Monoclinic Mo2Pt4Ni3 from first principles

Mo2Pt4Ni3 was derived from W2Pt4Ni3 (C2/m) by replacing W by Mo.

Method
Structure relaxed by r2SCAN in our DFT code. Also run on that structure: the hybrid HSE06 (our DFT code) and the hybrid HISS+SOC (our DFT code). Relaxed separately: the machine-learned potential MACE-MPA-0.

Computing times, on virtual CPUs of a shared AMD EPYC server
Method | k-points | One run
r2SCAN (our DFT code) | 9×9×4 | 1.7 min on 1 CPU
r2SCAN (VASP) | 9×9×4 | not given
rMS-RPBEl (VASP) | 9×9×4 | not given
r2SCAN (our DFT code, second run) | 9×9×4 | 44 s on 1 CPU
HSE06 (our DFT code) | 9×9×4 | 52 s on 8 CPUs
HISS+SOC (our DFT code) | 9×9×4 | 6.2 min on 16 CPUs
MACE-MPA-0 | n/a | 2 s on 1 CPU
PBEsol+DMFT (w2dynamics) | 10×10×10 | not given
One run is the wall time to compute the 9-atom cell from scratch, at fixed geometry with those k-points, plus any analysis of its bands, orbitals and charges, which differs between methods. DMFT's k-points and times are for primitive cells, which can have fewer atoms, and one run covers its bands and all the iterations of its loop.

The properties listed below are for a state with no moment on Ni. HSE06 tends to make a metal's bands too wide and its moments too large, so a GGA is often nearer to measurement. HISS+SOC tends to make a metal's bands too wide and its moments too large, so a GGA is often nearer to measurement. HISS is a doubly range-separated hybrid on PBE, with exact exchange only at middle range. The density of states is a broadened average over interpolated bands, and can be 20% or more from the value at the Fermi level itself.

Properties
Property | Method and value
Formation energy (eV/atom) | r2SCAN gives −0.245, MACE-MPA-0 gives −0.243
Volume per atom (Å³) | r2SCAN gives 13.66, MACE-MPA-0 gives 14.00
Bulk modulus (GPa) | MACE-MPA-0 gives 274
Density of states within 0.4 eV of E_F (states/eV per atom) | r2SCAN gives 0.66, HSE06 gives 0.40, HISS+SOC gives 0.38

It has no band gap in r2SCAN, and the states at the Fermi level are mainly Ni d, Mo d and Pt d. It has none in HSE06 or HISS+SOC either. The force field EAM has no result, as it relaxes the crystal to another structure. Dynamical mean-field theory (PBEsol+DMFT in w2dynamics; U = 3.2 eV and J = 0.53 eV on Mo d; U = 8.5 eV and J = 0.93 eV on Ni d) describes the paramagnet at 600 K. Such results depend on U and J. The paramagnet is a Fermi liquid. It has a mass enhancement of 1.3 and no large unscreened d moment.

Stability
At 0 K, MACE-MPA-0 finds no imaginary vibration in a supercell of 72 atoms.

Structure
Monoclinic, C2/m (No. 12), with a = 8.611 Å, b = 3.788 Å, c = 7.987 Å, β = 109.3°
Ni 2a (0, 0, 0), 4i (0.327, 0, 0.445)
Mo 4i (0.674, 0, 0.235)
Pt 4i (0.010, 0, 0.336), 4i (0.336, 0, 0.110)